Relaxed structures: MoW6Al

In MoW6Al, a fraction x of the Mo atoms was replaced by Nb. Every composition used one cell of 16 atoms with 2 of these sites, and the atoms and the lattice relaxed.

MoW6Al (C2/m), relaxed in r2SCAN:
{"group": "C2/m", "cell": {"a": 7.729, "b": 4.468, "c": 7.717, "beta": 109.49}, "sites": [["Al", "2a", 0, 0, 0], ["Mo", "2d", 0, 0.5, 0.5], ["W", "4i", 0.1225, 0.5, 0.868], ["W", "4i", 0.1264, 0, 0.3799], ["W", "4i", 0.2474, 0.5, 0.2419]]}

MoW6Al (C2/m), relaxed in PBEsol:
{"group": "C2/m", "cell": {"a": 7.696, "b": 4.448, "c": 7.679, "beta": 109.47}, "sites": [["Al", "2a", 0, 0, 0], ["Mo", "2d", 0, 0.5, 0.5], ["W", "4i", 0.1226, 0.5, 0.8681], ["W", "4i", 0.1265, 0, 0.3799], ["W", "4i", 0.2476, 0.5, 0.2424]]}

MoW6Al (C2/m), relaxed in r2SCAN+SOC:
{"group": "C2/m", "cell": {"a": 7.732, "b": 4.467, "c": 7.72, "beta": 109.52}, "sites": [["Al", "2a", 0, 0, 0], ["Mo", "2d", 0, 0.5, 0.5], ["W", "4i", 0.1226, 0.5, 0.8684], ["W", "4i", 0.1265, 0, 0.3797], ["W", "4i", 0.2475, 0.5, 0.2422]]}

MoW6Al (C2/m), relaxed in HSE06:
{"group": "C2/m", "cell": {"a": 7.714, "b": 4.456, "c": 7.704, "beta": 109.51}, "sites": [["Al", "2a", 0, 0, 0], ["Mo", "2d", 0, 0.5, 0.5], ["W", "4i", 0.1222, 0.5, 0.8672], ["W", "4i", 0.1266, 0, 0.3805], ["W", "4i", 0.2472, 0.5, 0.2417]]}

MoW6Al (C2/m), relaxed in HISS:
{"group": "C2/m", "cell": {"a": 7.693, "b": 4.444, "c": 7.689, "beta": 109.48}, "sites": [["Al", "2a", 0, 0, 0], ["Mo", "2d", 0, 0.5, 0.5], ["W", "4i", 0.1223, 0.5, 0.8672], ["W", "4i", 0.1265, 0, 0.3805], ["W", "4i", 0.2472, 0.5, 0.2416]]}

NbMoW12Al2 (C2/m), relaxed in PBEsol:
{"group": "C2/m", "cell": {"a": 14.749, "b": 4.456, "c": 7.722, "beta": 100.05}, "sites": [["Al", "4i", 0.25, 0, 0.2496], ["Mo", "2b", 0, 0.5, 0], ["Nb", "2c", 0, 0, 0.5], ["W", "4i", 0.0606, 0, 0.1851], ["W", "4i", 0.0607, 0.5, 0.6885], ["W", "4i", 0.1292, 0, 0.8769], ["W", "4i", 0.1295, 0.5, 0.3759], ["W", "4i", 0.1841, 0.5, 0.0617], ["W", "4i", 0.1849, 0, 0.5617]]}

NbMoW12Al2 (C2/m), relaxed in r2SCAN+SOC:
{"group": "C2/m", "cell": {"a": 14.831, "b": 4.476, "c": 7.754, "beta": 100.02}, "sites": [["Al", "4i", 0.2499, 0, 0.2496], ["Mo", "2b", 0, 0.5, 0], ["Nb", "2c", 0, 0, 0.5], ["W", "4i", 0.0607, 0, 0.185], ["W", "4i", 0.0609, 0.5, 0.6888], ["W", "4i", 0.1293, 0, 0.877], ["W", "4i", 0.1295, 0.5, 0.376], ["W", "4i", 0.1841, 0.5, 0.0617], ["W", "4i", 0.1851, 0, 0.5618]]}

NbMoW12Al2 (C2/m), relaxed in HSE06:
{"group": "C2/m", "cell": {"a": 14.804, "b": 4.463, "c": 7.742, "beta": 99.97}, "sites": [["Al", "4i", 0.2499, 0, 0.2496], ["Mo", "2b", 0, 0.5, 0], ["Nb", "2c", 0, 0, 0.5], ["W", "4i", 0.0603, 0, 0.1848], ["W", "4i", 0.0606, 0.5, 0.6888], ["W", "4i", 0.1297, 0, 0.8769], ["W", "4i", 0.1299, 0.5, 0.3761], ["W", "4i", 0.1835, 0.5, 0.0615], ["W", "4i", 0.1845, 0, 0.5615]]}

NbMoW12Al2 (C2/m), relaxed in HISS:
{"group": "C2/m", "cell": {"a": 14.779, "b": 4.452, "c": 7.723, "beta": 99.98}, "sites": [["Al", "4i", 0.2498, 0, 0.2496], ["Mo", "2b", 0, 0.5, 0], ["Nb", "2c", 0, 0, 0.5], ["W", "4i", 0.0604, 0, 0.1846], ["W", "4i", 0.0607, 0.5, 0.6892], ["W", "4i", 0.1297, 0, 0.8767], ["W", "4i", 0.1299, 0.5, 0.3761], ["W", "4i", 0.1836, 0.5, 0.0615], ["W", "4i", 0.1847, 0, 0.5614]]}

NbW6Al (C2/m), relaxed in r2SCAN:
{"group": "C2/m", "cell": {"a": 7.778, "b": 4.484, "c": 7.777, "beta": 109.52}, "sites": [["Al", "2a", 0, 0, 0], ["Nb", "2d", 0, 0.5, 0.5], ["W", "4i", 0.1234, 0.5, 0.8703], ["W", "4i", 0.1258, 0, 0.377], ["W", "4i", 0.2463, 0.5, 0.2396]]}

NbW6Al (C2/m), relaxed in PBEsol:
{"group": "C2/m", "cell": {"a": 7.747, "b": 4.463, "c": 7.731, "beta": 109.61}, "sites": [["Al", "2a", 0, 0, 0], ["Nb", "2d", 0, 0.5, 0.5], ["W", "4i", 0.1234, 0.5, 0.8703], ["W", "4i", 0.1257, 0, 0.3772], ["W", "4i", 0.2464, 0.5, 0.2403]]}

NbW6Al (C2/m), relaxed in r2SCAN+SOC:
{"group": "C2/m", "cell": {"a": 7.776, "b": 4.485, "c": 7.777, "beta": 109.5}, "sites": [["Al", "2a", 0, 0, 0], ["Nb", "2d", 0, 0.5, 0.5], ["W", "4i", 0.1235, 0.5, 0.8706], ["W", "4i", 0.1257, 0, 0.3769], ["W", "4i", 0.2465, 0.5, 0.24]]}

NbW6Al (C2/m), relaxed in HSE06:
{"group": "C2/m", "cell": {"a": 7.761, "b": 4.474, "c": 7.768, "beta": 109.53}, "sites": [["Al", "2a", 0, 0, 0], ["Nb", "2d", 0, 0.5, 0.5], ["W", "4i", 0.1231, 0.5, 0.8695], ["W", "4i", 0.1261, 0, 0.3776], ["W", "4i", 0.2461, 0.5, 0.2392]]}

NbW6Al (C2/m), relaxed in HISS:
{"group": "C2/m", "cell": {"a": 7.744, "b": 4.464, "c": 7.754, "beta": 109.52}, "sites": [["Al", "2a", 0, 0, 0], ["Nb", "2d", 0, 0.5, 0.5], ["W", "4i", 0.1232, 0.5, 0.8699], ["W", "4i", 0.126, 0, 0.3774], ["W", "4i", 0.2462, 0.5, 0.2391]]}
